Relaxed structures: Ga3BP4

In Ga3BP4, every P atom was replaced by As or Sb. Each began in the structure of Ga3BP4, and the atoms and the lattice relaxed within its symmetry.

Ga3BP4 (P-4m2), relaxed in r2SCAN+D3(BJ) (VASP):
{"group": "P-4m2", "cell": {"a": 3.651, "c": 10.608}, "sites": [["B", "1c", 0.5, 0.5, 0.5], ["Ga", "1b", 0.5, 0.5, 0], ["Ga", "2e", 0, 0, 0.2658], ["P", "2g", 0, 0.5, 0.1331], ["P", "2g", 0, 0.5, 0.5997]]}

Ga3BP4 (P-4m2), relaxed in r2SCAN0 (our DFT code):
{"group": "P-4m2", "cell": {"a": 3.654, "c": 10.635}, "sites": [["B", "1c", 0.5, 0.5, 0.5], ["Ga", "1b", 0.5, 0.5, 0], ["Ga", "2e", 0, 0, 0.2656], ["P", "2g", 0, 0.5, 0.133], ["P", "2g", 0, 0.5, 0.5999]]}

Ga3BP4 (P-4m2), relaxed in optB88-vdW (CP2K):
{"group": "P-4m2", "cell": {"a": 3.706, "c": 10.777}, "sites": [["B", "1c", 0.5, 0.5, 0.5], ["Ga", "1b", 0.5, 0.5, 0], ["Ga", "2e", 0, 0, 0.2664], ["P", "2g", 0, 0.5, 0.1334], ["P", "2g", 0, 0.5, 0.5989]]}

Ga3BAs4 (P-4m2), relaxed in HSE06 (our DFT code):
{"group": "P-4m2", "cell": {"a": 3.832, "c": 11.106}, "sites": [["As", "2g", 0, 0.5, 0.1328], ["As", "2g", 0, 0.5, 0.6006], ["B", "1c", 0.5, 0.5, 0.5], ["Ga", "1b", 0.5, 0.5, 0], ["Ga", "2e", 0, 0, 0.2653]]}

Ga3BAs4 (P-4m2), relaxed in PBEsol (our DFT code):
{"group": "P-4m2", "cell": {"a": 3.819, "c": 11.054}, "sites": [["As", "2g", 0, 0.5, 0.133], ["As", "2g", 0, 0.5, 0.6001], ["B", "1c", 0.5, 0.5, 0.5], ["Ga", "1b", 0.5, 0.5, 0], ["Ga", "2e", 0, 0, 0.2656]]}

Ga3BAs4 (P-4m2), relaxed in r2SCAN (our DFT code):
{"group": "P-4m2", "cell": {"a": 3.831, "c": 11.074}, "sites": [["As", "2g", 0, 0.5, 0.1326], ["As", "2g", 0, 0.5, 0.6015], ["B", "1c", 0.5, 0.5, 0.5], ["Ga", "1b", 0.5, 0.5, 0], ["Ga", "2e", 0, 0, 0.2647]]}

Ga3BAs4 (P-4m2), relaxed in r2SCAN+D3(BJ) (VASP):
{"group": "P-4m2", "cell": {"a": 3.815, "c": 11.028}, "sites": [["As", "2g", 0, 0.5, 0.1326], ["As", "2g", 0, 0.5, 0.6014], ["B", "1c", 0.5, 0.5, 0.5], ["Ga", "1b", 0.5, 0.5, 0], ["Ga", "2e", 0, 0, 0.2647]]}

Ga3BAs4 (P-4m2), relaxed in r2SCAN0 (our DFT code):
{"group": "P-4m2", "cell": {"a": 3.809, "c": 11.039}, "sites": [["As", "2g", 0, 0.5, 0.1326], ["As", "2g", 0, 0.5, 0.6015], ["B", "1c", 0.5, 0.5, 0.5], ["Ga", "1b", 0.5, 0.5, 0], ["Ga", "2e", 0, 0, 0.2647]]}

Ga3BSb4 (P-4m2), relaxed in HSE06 (our DFT code):
{"group": "P-4m2", "cell": {"a": 4.157, "c": 11.982}, "sites": [["B", "1c", 0.5, 0.5, 0.5], ["Ga", "1b", 0.5, 0.5, 0], ["Ga", "2e", 0, 0, 0.2647], ["Sb", "2g", 0, 0.5, 0.1326], ["Sb", "2g", 0, 0.5, 0.6021]]}

Ga3BSb4 (P-4m2), relaxed in PBEsol (our DFT code):
{"group": "P-4m2", "cell": {"a": 4.143, "c": 11.919}, "sites": [["B", "1c", 0.5, 0.5, 0.5], ["Ga", "1b", 0.5, 0.5, 0], ["Ga", "2e", 0, 0, 0.2651], ["Sb", "2g", 0, 0.5, 0.1328], ["Sb", "2g", 0, 0.5, 0.6015]]}

Ga3BSb4 (P-4m2), relaxed in r2SCAN (our DFT code):
{"group": "P-4m2", "cell": {"a": 4.163, "c": 11.966}, "sites": [["B", "1c", 0.5, 0.5, 0.5], ["Ga", "1b", 0.5, 0.5, 0], ["Ga", "2e", 0, 0, 0.2642], ["Sb", "2g", 0, 0.5, 0.1323], ["Sb", "2g", 0, 0.5, 0.603]]}

Ga3BSb4 (P-4m2), relaxed in LDA (VASP):
{"group": "P-4m2", "cell": {"a": 4.114, "c": 11.821}, "sites": [["B", "1c", 0.5, 0.5, 0.5], ["Ga", "1b", 0.5, 0.5, 0], ["Ga", "2e", 0, 0, 0.2648], ["Sb", "2g", 0, 0.5, 0.1327], ["Sb", "2g", 0, 0.5, 0.602]]}

Ga3BSb4 (P-4m2), relaxed in r2SCAN+D3(BJ) (VASP):
{"group": "P-4m2", "cell": {"a": 4.146, "c": 11.904}, "sites": [["B", "1c", 0.5, 0.5, 0.5], ["Ga", "1b", 0.5, 0.5, 0], ["Ga", "2e", 0, 0, 0.2642], ["Sb", "2g", 0, 0.5, 0.1323], ["Sb", "2g", 0, 0.5, 0.603]]}

Ga3BSb4 (P-4m2), relaxed in r2SCAN0 (our DFT code):
{"group": "P-4m2", "cell": {"a": 4.132, "c": 11.92}, "sites": [["B", "1c", 0.5, 0.5, 0.5], ["Ga", "1b", 0.5, 0.5, 0], ["Ga", "2e", 0, 0, 0.2641], ["Sb", "2g", 0, 0.5, 0.1322], ["Sb", "2g", 0, 0.5, 0.6031]]}

Ga3BSb4 (P-4m2), relaxed in optB88-vdW (CP2K):
{"group": "P-4m2", "cell": {"a": 4.234, "c": 12.177}, "sites": [["B", "1c", 0.5, 0.5, 0.5], ["Ga", "1b", 0.5, 0.5, 0], ["Ga", "2e", 0, 0, 0.2652], ["Sb", "2g", 0, 0.5, 0.1329], ["Sb", "2g", 0, 0.5, 0.6023]]}

Ga3BAs4 (P-4m2), held on the lattice of Ga3BP4, relaxed in HSE06 (our DFT code):
{"group": "P-4m2", "cell": {"a": 3.669, "c": 10.684}, "sites": [["As", "2g", 0, 0.5, 0.1332], ["As", "2g", 0, 0.5, 0.5992], ["B", "1c", 0.5, 0.5, 0.5], ["Ga", "1b", 0.5, 0.5, 0], ["Ga", "2e", 0, 0, 0.266]]}

Ga3BAs4 (P-4m2), held on the lattice of Ga3BP4, relaxed in PBEsol (our DFT code):
{"group": "P-4m2", "cell": {"a": 3.654, "c": 10.628}, "sites": [["As", "2g", 0, 0.5, 0.1333], ["As", "2g", 0, 0.5, 0.5986], ["B", "1c", 0.5, 0.5, 0.5], ["Ga", "1b", 0.5, 0.5, 0], ["Ga", "2e", 0, 0, 0.2663]]}

Ga3BAs4 (P-4m2), held on the lattice of Ga3BP4, relaxed in r2SCAN (our DFT code):
{"group": "P-4m2", "cell": {"a": 3.669, "c": 10.654}, "sites": [["As", "2g", 0, 0.5, 0.1329], ["As", "2g", 0, 0.5, 0.6], ["B", "1c", 0.5, 0.5, 0.5], ["Ga", "1b", 0.5, 0.5, 0], ["Ga", "2e", 0, 0, 0.2655]]}

Ga3BAs4 (P-4m2), held on the lattice of Ga3BP4, relaxed in r2SCAN+D3(BJ) (VASP):
{"group": "P-4m2", "cell": {"a": 3.651, "c": 10.608}, "sites": [["As", "2g", 0, 0.5, 0.133], ["As", "2g", 0, 0.5, 0.5998], ["B", "1c", 0.5, 0.5, 0.5], ["Ga", "1b", 0.5, 0.5, 0], ["Ga", "2e", 0, 0, 0.2656]]}

Ga3BAs4 (P-4m2), held on the lattice of Ga3BP4, relaxed in r2SCAN0 (our DFT code):
{"group": "P-4m2", "cell": {"a": 3.654, "c": 10.635}, "sites": [["As", "2g", 0, 0.5, 0.1329], ["As", "2g", 0, 0.5, 0.6001], ["B", "1c", 0.5, 0.5, 0.5], ["Ga", "1b", 0.5, 0.5, 0], ["Ga", "2e", 0, 0, 0.2654]]}
